Relaxed structures: ScPt2Zn3

One point defect at a time was put into ScPt2Zn3: Sc vacancy; Sc-on-Zn antisite. The perfect cell has 36 atoms. Its lattice was held, and the atoms relaxed.

ScPt2Zn3 (P6/mmm), relaxed in r2SCAN:
{"group": "P6/mmm", "cell": {"a": 5.109, "c": 4.276}, "sites": [["Pt", "2c", "1/3", "2/3", 0], ["Sc", "1a", 0, 0, 0], ["Zn", "3g", 0, 0.5, 0.5]]}

ScPt2Zn3 (P6/mmm), relaxed in r2SCAN+SOC:
{"group": "P6/mmm", "cell": {"a": 5.104, "c": 4.273}, "sites": [["Pt", "2c", "1/3", "2/3", 0], ["Sc", "1a", 0, 0, 0], ["Zn", "3g", 0, 0.5, 0.5]]}

A neutral Sc vacancy in ScPt2Zn3 (P6/mmm), 36-atom cell, relaxed in r2SCAN:
{"group": "P6/mmm", "cell": {"a": 8.848, "c": 8.551}, "sites": [["Pt", "6j", 0, 0.337, 0], ["Pt", "6k", 0, 0.3303, 0.5], ["Sc", "1b", 0, 0, 0.5], ["Sc", "2c", "1/3", "2/3", 0], ["Sc", "2d", "1/3", "2/3", 0.5], ["Zn", "6i", 0, 0.5, 0.2529], ["Zn", "12o", 0.1687, 0.3373, 0.2464]]}

A neutral Sc vacancy in ScPt2Zn3 (P6/mmm), 36-atom cell, relaxed in PBEsol:
{"group": "P6/mmm", "cell": {"a": 8.791, "c": 8.532}, "sites": [["Pt", "6j", 0, 0.3373, 0], ["Pt", "6k", 0, 0.3306, 0.5], ["Sc", "1b", 0, 0, 0.5], ["Sc", "2c", "1/3", "2/3", 0], ["Sc", "2d", "1/3", "2/3", 0.5], ["Zn", "6i", 0, 0.5, 0.2529], ["Zn", "12o", 0.1679, 0.3359, 0.2466]]}

A neutral Sc vacancy in ScPt2Zn3 (P6/mmm), 36-atom cell, relaxed in r2SCAN+SOC:
{"group": "P6/mmm", "cell": {"a": 8.84, "c": 8.547}, "sites": [["Pt", "6j", 0, 0.3371, 0], ["Pt", "6k", 0, 0.3303, 0.5], ["Sc", "1b", 0, 0, 0.5], ["Sc", "2c", "1/3", "2/3", 0], ["Sc", "2d", "1/3", "2/3", 0.5], ["Zn", "6i", 0, 0.5, 0.2529], ["Zn", "12o", 0.1686, 0.3371, 0.2464]]}

A neutral Sc-on-Zn antisite in ScPt2Zn3 (P6/mmm), 36-atom cell, relaxed in r2SCAN:
{"group": "Cmmm", "cell": {"a": 8.848, "b": 15.326, "c": 8.551}, "sites": [["Pt", "8o", 0.1701, 0.5, 0.2494], ["Pt", "16r", 0.1661, 0.1674, 0.2492], ["Sc", "2c", 0, 0.5, 0.5], ["Sc", "4k", 0, 0, 0.2503], ["Sc", "8n", 0, 0.3316, 0.2449], ["Zn", "2b", 0, 0.5, 0], ["Zn", "4e", 0.25, 0.25, 0], ["Zn", "4f", 0.25, 0.25, 0.5], ["Zn", "4i", 0, 0.1676, 0], ["Zn", "4j", 0, 0.175, 0.5], ["Zn", "8p", 0.25, 0.4154, 0], ["Zn", "8q", 0.2301, 0.0818, 0.5]]}

A neutral Sc-on-Zn antisite in ScPt2Zn3 (P6/mmm), 36-atom cell, relaxed in PBEsol:
{"group": "Cmmm", "cell": {"a": 8.791, "b": 15.227, "c": 8.532}, "sites": [["Pt", "8o", 0.1697, 0.5, 0.2497], ["Pt", "16r", 0.1661, 0.1674, 0.2493], ["Sc", "2c", 0, 0.5, 0.5], ["Sc", "4k", 0, 0, 0.2476], ["Sc", "8n", 0, 0.3318, 0.2446], ["Zn", "2b", 0, 0.5, 0], ["Zn", "4e", 0.25, 0.25, 0], ["Zn", "4f", 0.25, 0.25, 0.5], ["Zn", "4i", 0, 0.1672, 0], ["Zn", "4j", 0, 0.1753, 0.5], ["Zn", "8p", 0.2498, 0.0844, 0], ["Zn", "8q", 0.2302, 0.0818, 0.5]]}

A neutral Sc-on-Zn antisite in ScPt2Zn3 (P6/mmm), 36-atom cell, relaxed in r2SCAN+SOC:
{"group": "Cmmm", "cell": {"a": 8.84, "b": 15.311, "c": 8.547}, "sites": [["Pt", "8o", 0.1702, 0.5, 0.2509], ["Pt", "16r", 0.1661, 0.1675, 0.251], ["Sc", "2b", 0, 0.5, 0], ["Sc", "4k", 0, 0, 0.2482], ["Sc", "8n", 0, 0.3316, 0.2538], ["Zn", "2c", 0, 0.5, 0.5], ["Zn", "4e", 0.25, 0.25, 0], ["Zn", "4f", 0.25, 0.25, 0.5], ["Zn", "4i", 0, 0.1745, 0], ["Zn", "4j", 0, 0.1674, 0.5], ["Zn", "8p", 0.2305, 0.0819, 0], ["Zn", "8q", 0.25, 0.0846, 0.5]]}
